Pt2RhAl3 (P4/mmm)

Pt2RhAl3 was derived from Ru2RhAl3 (P4/mmm) by replacing Ru by Pt. Relaxed with r2SCAN (GPAW) in place of r2SCAN (VASP), this cell has proportions that differ by 3%, so its geometry is uncertain.

r2SCAN: meta-GGA DFT (VASP), gave the structure
HSE06: hybrid DFT (VASP), at the r2SCAN geometry
PBEsol: plane-wave DFT (VASP), relaxed for itself
PET-OMAD-S: machine-learned potential, relaxed for itself

Computing times, on virtual CPUs of a shared Intel Xeon server
Method | k-points | One run
r2SCAN (VASP) | 13×13×4 | not given
r2SCAN (GPAW) | 13×13×4 | 2.9 min on 4 CPUs
PBEsol (VASP) | 13×13×4 | not given
r2SCAN+rVV10 (VASP) | 13×13×4 | not given
HSE06 (VASP) | 10×10×4 | not given
PET-OMAD-S | n/a | under 1 s on 1 CPU
One run is the wall time to compute the 6-atom cell from scratch, at fixed geometry with those k-points, plus any analysis of its bands, orbitals and charges, which differs between methods. HSE06 (VASP) takes its exact exchange from every second k-point along each axis.

HSE06 tends to make a metal's bands too wide and its moments too large, so a GGA is often nearer to measurement. The density of states is a broadened average over interpolated bands, and can be 20% or more from the value at the Fermi level itself.

The crystal is tetragonal (P4/mmm). Its primitive cell in fractional coordinates:
a, b, c = 2.936, 2.936, 9.757 Å; α, β, γ = 90°, 90°, 90°
Al 0.5 0.5 0.5
Al 0.5 0.5 0.1576
Al 0.5 0.5 0.8424
Pt 0 0 0.3278
Pt 0 0 0.6722
Rh 0 0 0

Property | r2SCAN | HSE06 | PBEsol | PET-OMAD-S
Formation energy (eV/atom) | −1.046 | n/a | −0.984 | −0.988
Volume per atom (Å³) | 14.02 | n/a | 13.94 | 13.89
Bulk modulus (GPa) | n/a | n/a | 206 | 189
Density of states at E_F (states/eV per atom) | 0.37 | 0.26 | 0.38 | n/a
Shear modulus (GPa) | n/a | n/a | 46 | 47
Debye temperature from elasticity (K) | n/a | n/a | 281 | 285
Highest phonon at Γ (cm⁻¹) | n/a | n/a | 357 | 344

It has no band gap in r2SCAN, and the states at the Fermi level are mainly Pt d and Rh d. It has none in HSE06 either.

At 0 K, PBEsol finds no imaginary vibration at the zone centre.